Ru3Ge4 (R-3m)

This crystal was derived from Ir3Sn4 (R-3m) by replacing Sn by Ge, then replacing Ir by Ru.

The geometry is from r2SCAN (VASP, 500 eV cutoff) under symmetry constraints. Values from the machine-learned potential SevenNet-l3i5 follow a separate relaxation.

Computing times, on virtual CPUs of a shared AMD EPYC server
Method | k-points | One run
r2SCAN (VASP) | 12×12×12 | not given
r2SCAN-L (VASP) | 12×12×12 | not given
SevenNet-l3i5 | n/a | under 1 s on 1 CPU
PBEsol+DMFT (w2dynamics) | 10×10×10 | 18 min on 8 CPUs
One run is the wall time to compute the 7-atom cell from scratch, at fixed geometry with those k-points, plus any analysis of its bands, orbitals and charges, which differs between methods. DMFT's k-points and times are for primitive cells, which can have fewer atoms, and one run covers its bands and all the iterations of its loop.

A machine-learned potential finds that this structure, once disturbed, distorts and gains at least 150 meV per atom. The density of states is a broadened average over interpolated bands, and can be 20% or more from the value at the Fermi level itself. A review of the runs doubts the density of states, as the average over energy may be far from the value at the Fermi level itself, and can even change the other way.

The crystal is trigonal (R-3m). Its primitive cell in JSON:
{"lattice_angstrom": [[3.7043, 0.0, 0.0], [-1.8522, -3.208, 0.0], [0.0, 2.1387, -9.4891]], "species": ["Ge", "Ge", "Ge", "Ge", "Ru", "Ru", "Ru"], "fractional": [[0.807, 0.6139, 0.4209], [0.193, 0.3861, 0.5791], [0.62, 0.24, 0.86], [0.38, 0.76, 0.14], [0.0, 0.0, 0.0], [0.9001, 0.8001, 0.7002], [0.0999, 0.1999, 0.2998]]}

Property | Method and value
Formation energy (eV/atom) | r2SCAN gives −0.032, SevenNet-l3i5 gives −0.093
Volume per atom (Å³) | r2SCAN gives 16.11, SevenNet-l3i5 gives 16.31
Density of states at E_F (states/eV per atom) | r2SCAN gives 0.48

It has no band gap in r2SCAN, and the states at the Fermi level are mainly Ru d. Dynamical mean-field theory (PBEsol+DMFT in w2dynamics; U = 4.7 eV and J = 0.62 eV on Ru d) describes the paramagnet at 600 K. Such results depend on U and J. The paramagnet is a Fermi liquid. It has a mass enhancement of 1.1 and no large unscreened d moment.

At 0 K, SevenNet-l3i5 finds it unstable against strain.